Al2PBr (P-6m2)

This crystal was modelled from In2AsBr (P-6m2; itself made from GaSe by substitution) by replacing As by P, then replacing In by Al.

We optimised the atoms and lattice with plane-wave rev-vdW-DF2 in VASP, keeping the symmetry.

Computing times, on virtual CPUs of a shared server
Method | k-points | One run
rev-vdW-DF2 (VASP) | 7×7×2 | not given
r2SCAN (GPAW) | 7×7×2 | 1.9 min on 2 CPUs
One run is the wall time to compute the 8-atom cell from scratch, at fixed geometry with those k-points, plus any analysis of its bands, orbitals and charges, which differs between methods.

An atom moved by 1.0 Å as the cell relaxed, so its bonds may not be those that it was built with. A machine-learned potential finds that this structure, once disturbed, distorts and gains at least 179 meV per atom. The formation energy's elemental references include the Br2 molecule and orthorhombic P.

Hexagonal, P-6m2 (No. 187), with a = 3.799 Å, c = 16.380 Å
P 2i (2/3, 1/3, 0.4278)
Br 2g (0, 0, 0.2323)
Al 2i (2/3, 1/3, 0.0800), 2g (0, 0, 0.3763)

Property | rev-vdW-DF2
Formation energy (eV/atom) | −0.293
Volume per atom (Å³) | 25.59

It has no band gap in rev-vdW-DF2.